Relaxed structures: Ba3Sr2Pd

The amount of In in Ba3Sr2Pd was varied, by putting it in place of one Pd atom in cells of 36 and 24 atoms. In each cell the atoms and the lattice relaxed.

Ba3Sr2Pd (Immm), relaxed in PBEsol (our DFT code):
{"group": "Immm", "cell": {"a": 4.371, "b": 6.193, "c": 21.773}, "sites": [["Ba", "2a", 0, 0, 0], ["Ba", "4i", 0, 0, 0.3999], ["Pd", "2d", 0, 0.5, 0], ["Sr", "4i", 0, 0, 0.2024]]}

Ba3Sr2Pd (Immm), relaxed in HSE06 (our DFT code):
{"group": "Immm", "cell": {"a": 4.533, "b": 6.365, "c": 22.562}, "sites": [["Ba", "2a", 0, 0, 0], ["Ba", "4i", 0, 0, 0.4014], ["Pd", "2d", 0, 0.5, 0], ["Sr", "4i", 0, 0, 0.2033]]}

Ba3Sr2Pd (Immm), relaxed in HSE12s (our DFT code):
{"group": "Immm", "cell": {"a": 4.536, "b": 6.379, "c": 22.583}, "sites": [["Ba", "2a", 0, 0, 0], ["Ba", "4i", 0, 0, 0.4012], ["Pd", "2d", 0, 0.5, 0], ["Sr", "4i", 0, 0, 0.2032]]}

Ba3Sr2Pd (Immm), relaxed in optB88-vdW (CP2K):
{"group": "Immm", "cell": {"a": 4.452, "b": 6.337, "c": 22.15}, "sites": [["Ba", "2a", 0, 0, 0], ["Ba", "4i", 0, 0, 0.3985], ["Pd", "2d", 0, 0.5, 0], ["Sr", "4i", 0, 0, 0.2029]]}

In substituting for Pd in Ba3Sr2Pd (Immm), 16.7% In, relaxed in r2SCAN (our DFT code):
{"group": "C2/m", "cell": {"a": 23.487, "b": 13.606, "c": 12.843, "beta": 105.97}, "sites": [["Ba", "4i", 0.0024, 0, 0.2397], ["Ba", "4i", 0.0972, 0.5, 0.0496], ["Ba", "4i", 0.0972, 0.5, 0.5477], ["Ba", "8j", 0.0009, 0.3318, 0.7504], ["Ba", "8j", 0.0989, 0.1678, 0.0488], ["Ba", "8j", 0.1047, 0.1807, 0.5525], ["In", "2c", 0, 0, 0.5], ["Pd", "2a", 0, 0, 0], ["Pd", "4g", 0, 0.3323, 0], ["Pd", "4h", 0, 0.335, 0.5], ["Sr", "4i", 0.2014, 0, 0.8467], ["Sr", "4i", 0.205, 0, 0.356], ["Sr", "8j", 0.2028, 0.3335, 0.3481], ["Sr", "8j", 0.2054, 0.3365, 0.8558]]}

In substituting for Pd in Ba3Sr2Pd (Immm), 16.7% In, relaxed in PBEsol (our DFT code):
{"group": "C2/m", "cell": {"a": 22.757, "b": 13.216, "c": 12.532, "beta": 106.11}, "sites": [["Ba", "4i", 0.0024, 0, 0.2393], ["Ba", "4i", 0.0983, 0.5, 0.5487], ["Ba", "4i", 0.0986, 0.5, 0.0496], ["Ba", "8j", 0.0007, 0.3317, 0.7502], ["Ba", "8j", 0.1003, 0.1677, 0.0493], ["Ba", "8j", 0.1071, 0.1812, 0.5536], ["In", "2c", 0, 0, 0.5], ["Pd", "2a", 0, 0, 0], ["Pd", "4g", 0, 0.3323, 0], ["Pd", "4h", 0, 0.3332, 0.5], ["Sr", "4i", 0.2001, 0, 0.8458], ["Sr", "4i", 0.2039, 0, 0.3556], ["Sr", "8j", 0.2013, 0.3337, 0.3472], ["Sr", "8j", 0.204, 0.3363, 0.855]]}

In substituting for Pd in Ba3Sr2Pd (Immm), 16.7% In, relaxed in HSE06 (our DFT code):
{"group": "C2/m", "cell": {"a": 23.55, "b": 13.751, "c": 12.881, "beta": 105.94}, "sites": [["Ba", "4i", 0.0021, 0, 0.2398], ["Ba", "4i", 0.0972, 0.5, 0.0497], ["Ba", "4i", 0.0973, 0.5, 0.5477], ["Ba", "8j", 0.0008, 0.3324, 0.7505], ["Ba", "8j", 0.0987, 0.1678, 0.0486], ["Ba", "8j", 0.104, 0.1806, 0.5523], ["In", "2c", 0, 0, 0.5], ["Pd", "2a", 0, 0, 0], ["Pd", "4g", 0, 0.3325, 0], ["Pd", "4h", 0, 0.3355, 0.5], ["Sr", "4i", 0.2015, 0, 0.847], ["Sr", "4i", 0.2047, 0, 0.3557], ["Sr", "8j", 0.2029, 0.3336, 0.3485], ["Sr", "8j", 0.2052, 0.3363, 0.8553]]}

In substituting for Pd in Ba3Sr2Pd (Immm), 16.7% In, relaxed in optB88-vdW (CP2K):
{"group": "C2/m", "cell": {"a": 23.164, "b": 13.463, "c": 12.81, "beta": 106.17}, "sites": [["Ba", "4i", 0.0023, 0, 0.2408], ["Ba", "4i", 0.0997, 0.5, 0.549], ["Ba", "4i", 0.1002, 0.5, 0.0509], ["Ba", "8j", 0.0009, 0.3325, 0.7505], ["Ba", "8j", 0.1014, 0.1673, 0.05], ["Ba", "8j", 0.108, 0.1798, 0.5541], ["In", "2c", 0, 0, 0.5], ["Pd", "2a", 0, 0, 0], ["Pd", "4g", 0, 0.3324, 0], ["Pd", "4h", 0, 0.3329, 0.5], ["Sr", "4i", 0.2013, 0, 0.8476], ["Sr", "4i", 0.2048, 0, 0.3549], ["Sr", "8j", 0.2016, 0.3337, 0.3481], ["Sr", "8j", 0.2044, 0.3361, 0.8546]]}

In substituting for Pd in Ba3Sr2Pd (Immm), 25% In, relaxed in r2SCAN (our DFT code):
24
Lattice="9.1554 6.4513 -0.0049 9.1635 -6.4626 0.0169 -2.2954 -3.2081 -11.2535" pbc="T T T"
Pd 11.339 0.011 -11.248
Ba 6.848 3.099 -11.201
Ba 4.6 -0.005 -9.037
Ba 9.116 0.009 -9.006
Ba 9.39 -6.459 -8.913
Ba 4.334 -6.433 -8.941
Sr 6.849 -3.318 -6.759
Sr 11.473 -3.233 -6.655
Sr 6.863 3.321 -6.66
Sr 2.27 -3.216 -6.572
Sr 4.594 0.002 -4.676
Sr 9.156 -0.083 -4.592
Sr 13.71 0.008 -4.581
Sr 9.178 -6.358 -4.472
Ba 6.638 -3.218 -2.317
Ba 11.694 -3.243 -2.29
Ba 6.903 3.228 -2.247
Ba 11.419 3.243 -2.215
Ba 9.172 0.138 -0.052
In 9.161 -3.234 0.011
Ba 4.58 -0.003 0.003
Ba 13.739 -0.009 0.009
Pd 4.68 3.227 -0.004
Pd 9.157 3.223 0.001

In substituting for Pd in Ba3Sr2Pd (Immm), 25% In, relaxed in PBEsol (our DFT code):
24
Lattice="8.8824 6.3038 0.0022 8.8843 -6.3065 0.0204 -2.2344 -3.1364 -10.9134" pbc="T T T"
Ba 6.641 3.018 -10.866
Ba 4.45 -0.001 -8.726
Ba 8.838 0.012 -8.699
Ba 4.19 -6.289 -8.62
Ba 9.102 -6.308 -8.593
Sr 6.639 -3.239 -6.581
Sr 11.114 -3.152 -6.469
Sr 6.652 3.244 -6.493
Sr 2.201 -3.144 -6.402
Sr 4.448 0.006 -4.5
Sr 8.88 -0.078 -4.406
Sr 13.302 0.011 -4.41
Sr 8.894 -6.205 -4.3
Ba 11.343 -3.156 -2.262
Ba 6.431 -3.136 -2.289
Ba 6.693 3.154 -2.201
Ba 11.081 3.167 -2.174
In 8.884 -3.154 0.016
Ba 4.442 -0.001 0.006
Ba 13.325 -0.002 0.017
Ba 8.891 0.148 -0.034
Pd 13.244 3.15 0.013
Pd 4.522 3.153 0
Pd 8.883 3.151 0.007

In substituting for Pd in Ba3Sr2Pd (Immm), 25% In, relaxed in HSE06 (our DFT code):
24
Lattice="9.2569 6.4691 -0.0082 9.2682 -6.4849 0.0135 -2.3164 -3.2177 -11.283" pbc="T T T"
Pd 11.476 0.009 -11.282
Ba 6.933 3.112 -11.241
Ba 4.654 -0.004 -9.07
Ba 4.393 -6.453 -8.98
Ba 9.496 -6.478 -8.954
Ba 9.225 0.004 -9.038
Sr 6.928 -3.32 -6.771
Sr 11.605 -3.246 -6.677
Sr 6.935 3.321 -6.688
Sr 2.308 -3.227 -6.602
Sr 4.638 0.001 -4.678
Sr 9.268 -0.078 -4.601
Sr 13.866 0.005 -4.598
Sr 9.287 -6.39 -4.496
Ba 11.821 -3.258 -2.287
Ba 6.719 -3.233 -2.313
Ba 6.978 3.24 -2.25
Ba 11.549 3.248 -2.218
In 9.265 -3.246 0.008
Ba 4.631 -0.004 0.001
Ba 13.894 -0.012 0.004
Ba 9.27 0.132 -0.048
Pd 4.727 3.235 -0.006
Pd 9.26 3.231 -0.003

In substituting for Pd in Ba3Sr2Pd (Immm), 25% In, relaxed in HSE12s (our DFT code):
24
Lattice="9.2553 6.485 -0.0069 9.2653 -6.4989 0.014 -2.3172 -3.2261 -11.3011" pbc="T T T"
Pd 11.469 0.009 -11.299
Ba 6.931 3.119 -11.26
Ba 4.653 -0.003 -9.08
Ba 4.391 -6.47 -8.99
Ba 9.492 -6.493 -8.964
Ba 9.221 0.005 -9.047
Sr 6.925 -3.329 -6.785
Sr 11.601 -3.252 -6.689
Sr 6.935 3.33 -6.702
Sr 2.305 -3.235 -6.615
Sr 4.638 0.002 -4.683
Sr 9.264 -0.078 -4.603
Sr 13.863 0.005 -4.602
Sr 9.283 -6.403 -4.499
Ba 11.818 -3.262 -2.293
Ba 6.716 -3.239 -2.32
Ba 6.978 3.247 -2.257
Ba 11.545 3.255 -2.225
In 9.263 -3.253 0.009
Ba 4.63 -0.003 0.002
Ba 13.89 -0.01 0.005
Ba 9.267 0.133 -0.045
Pd 4.729 3.243 -0.006
Pd 9.258 3.239 -0.002

In substituting for Pd in Ba3Sr2Pd (Immm), 25% In, relaxed in optB88-vdW (CP2K):
24
Lattice="9.0532 6.438 -0.0008 9.0565 -6.4428 0.018 -2.2736 -3.2031 -11.0975" pbc="T T T"
Ba 6.771 3.102 -11.054
Ba 4.542 -0.001 -8.851
Ba 9.012 0.011 -8.829
Ba 4.295 -6.422 -8.742
Ba 9.263 -6.444 -8.719
Sr 6.775 -3.288 -6.665
Sr 11.327 -3.217 -6.578
Sr 6.775 3.289 -6.584
Sr 2.253 -3.211 -6.512
Sr 4.528 0.005 -4.577
Sr 9.06 -0.056 -4.506
Sr 13.564 0.007 -4.494
Sr 9.063 -6.36 -4.406
Ba 6.575 -3.204 -2.352
Ba 11.542 -3.226 -2.328
Ba 6.822 3.222 -2.26
Ba 11.292 3.233 -2.239
In 9.056 -3.223 0.013
Ba 4.527 -0.001 0.004
Ba 13.582 -0.004 0.013
Ba 9.063 0.131 -0.036
Pd 4.598 3.219 -0.001
Pd 9.054 3.218 0.004
Pd 13.51 3.217 0.008
